Relaxed structures: LaZnGa3

Shear strain was applied to LaZnGa3 between [100] and [001]. The strain is the decrease of the right angle between them, in hundredths of a radian. Only the atoms relaxed in the strained cells.

LaZnGa3 (I-4m2), relaxed in r2SCAN (VASP):
{"group": "I-4m2", "cell": {"a": 4.348, "c": 10.463}, "sites": [["Ga", "2d", 0, 0.5, 0.75], ["Ga", "4e", 0, 0, 0.3817], ["La", "2a", 0, 0, 0], ["Zn", "2c", 0, 0.5, 0.25]]}

LaZnGa3 (I-4m2), relaxed in PBEsol (GPAW):
{"group": "I-4m2", "cell": {"a": 4.3, "c": 10.513}, "sites": [["Ga", "2d", 0, 0.5, 0.75], ["Ga", "4e", 0, 0, 0.3827], ["La", "2a", 0, 0, 0], ["Zn", "2c", 0, 0.5, 0.25]]}

LaZnGa3 (I-4m2), +1.8% shear strain between [100] and [001], relaxed in r2SCAN (VASP) (doubtful):
{"group": "Cm", "cell": {"a": 11.258, "b": 4.348, "c": 4.348, "beta": 111.68}, "sites": [["Ga", "2a", 0.1186, 0.5, 0.5984], ["Ga", "2a", 0.2499, 0, 0.7702], ["Ga", "2a", 0.3816, 0, 0.4004], ["La", "2a", 0.4998, 0.5, 0.9989], ["Zn", "2a", 0.2502, 0.5, 0.232]]}

LaZnGa3 (I-4m2), +1.8% shear strain between [100] and [001], relaxed in PBEsol (GPAW):
{"group": "Cm", "cell": {"a": 11.287, "b": 4.3, "c": 4.3, "beta": 111.36}, "sites": [["Ga", "2a", 0.1175, 0.5, 0.5978], ["Ga", "2a", 0.2501, 0.5, 0.2291], ["Ga", "2a", 0.3824, 0, 0.4035], ["La", "2a", 0.0001, 0, 0.0006], ["Zn", "2a", 0.2499, 0, 0.769]]}

LaZnGa3 (I-4m2), +3.6% shear strain between [100] and [001], relaxed in r2SCAN (VASP):
{"group": "Cm", "cell": {"a": 11.186, "b": 4.348, "c": 4.348, "beta": 110.8}, "sites": [["Ga", "2a", 0.1189, 0.5, 0.5935], ["Ga", "2a", 0.25, 0, 0.7777], ["Ga", "2a", 0.3814, 0, 0.4056], ["La", "2a", 0.4997, 0.5, 0.9983], ["Zn", "2a", 0.2501, 0.5, 0.2249]]}

LaZnGa3 (I-4m2), +3.6% shear strain between [100] and [001], relaxed in PBEsol (GPAW):
{"group": "Cm", "cell": {"a": 11.216, "b": 4.3, "c": 4.301, "beta": 110.47}, "sites": [["Ga", "2a", 0.1176, 0.5, 0.5932], ["Ga", "2a", 0.25, 0.5, 0.2215], ["Ga", "2a", 0.3822, 0, 0.4083], ["La", "2a", 0.0002, 0, 0.0012], ["Zn", "2a", 0.2501, 0, 0.7758]]}

LaZnGa3 (I-4m2), +5.4% shear strain between [100] and [001], relaxed in r2SCAN (VASP):
{"group": "Cm", "cell": {"a": 11.115, "b": 4.348, "c": 4.349, "beta": 109.91}, "sites": [["Ga", "2a", 0.1191, 0.5, 0.5917], ["Ga", "2a", 0.2503, 0, 0.7827], ["Ga", "2a", 0.3813, 0, 0.4075], ["La", "2a", 0.4996, 0.5, 0.9974], ["Zn", "2a", 0.2497, 0.5, 0.2207]]}

LaZnGa3 (I-4m2), +5.4% shear strain between [100] and [001], relaxed in PBEsol (GPAW):
{"group": "Cm", "cell": {"a": 11.146, "b": 4.3, "c": 4.302, "beta": 109.57}, "sites": [["Ga", "2a", 0.1178, 0.5, 0.591], ["Ga", "2a", 0.2497, 0.5, 0.2159], ["Ga", "2a", 0.3819, 0, 0.4106], ["La", "2a", 0.0002, 0, 0.0017], ["Zn", "2a", 0.2504, 0, 0.7808]]}
